Crystal record: HfScZn4 (P63mc)

HfScZn4 was derived from ScZn2 (P63/mmc) by replacing 50% of the Sc by Ag in an ordered pattern, then replacing Ag by Hf.

The geometry is from r2SCAN (500 eV cutoff) under symmetry constraints. Values from the hybrid HSE06, PBEsol and the machine-learned potential PET-OMAD-S follow a separate relaxation.

Computing times, on virtual CPUs of a shared Intel Xeon server
Method | k-points | One run
r2SCAN | 7×7×4 | 2.8 min on 1 CPU
PBEsol | 7×7×4 | 94 s on 1 CPU
r2SCAN+SOC | 7×7×4 | 3.5 min on 2 CPUs
HSE06 | 7×7×4 | 3.5 min on 8 CPUs
PET-OMAD-S | n/a | under 1 s on 1 CPU
One run is the wall time to compute the 12-atom cell from scratch, at fixed geometry with those k-points, plus any analysis of its bands, orbitals and charges, which differs between methods.

HSE06 tends to make a metal's bands too wide and its moments too large, so a GGA is often nearer to measurement. The density of states is a broadened average over interpolated bands, and can be 20% or more from the value at the Fermi level itself.

The crystal is hexagonal (P63mc). Its primitive cell in fractional coordinates:
a, b, c = 5.198, 5.198, 8.34 Å; α, β, γ = 90°, 90°, 120°
Hf 0.3333 0.6667 0.0622
Hf 0.6667 0.3333 0.5622
Sc 0.6667 0.3333 0.9362
Sc 0.3333 0.6667 0.4362
Zn 0 0 0.0024
Zn 0 0 0.5024
Zn 0.8284 0.6567 0.2497
Zn 0.1716 0.3433 0.7497
Zn 0.1716 0.8284 0.7497
Zn 0.8284 0.1716 0.2497
Zn 0.3433 0.1716 0.2497
Zn 0.6567 0.8284 0.7497

Property | r2SCAN | HSE06 | PBEsol | PET-OMAD-S
Formation energy (eV/atom) | −0.294 | −0.239 | −0.278 | −0.286
Volume per atom (Å³) | 16.26 | 16.83 | 15.93 | 15.95
Bulk modulus (GPa) | 106 | n/a | 108 | 98
Density of states within 0.4 eV of E_F (states/eV per atom) | 0.81 | 0.67 | 0.88 | n/a
Shear modulus (GPa) | 67 | n/a | 64 | 52
Debye temperature from elasticity (K) | 372 | n/a | 363 | 327
Highest phonon at Γ (cm⁻¹) | n/a | n/a | 269 | 264

It has no band gap in r2SCAN, and the states at the Fermi level are mainly Hf d and Sc d. It has none in HSE06 either.

At 0 K, PBEsol finds no imaginary vibration at the zone centre.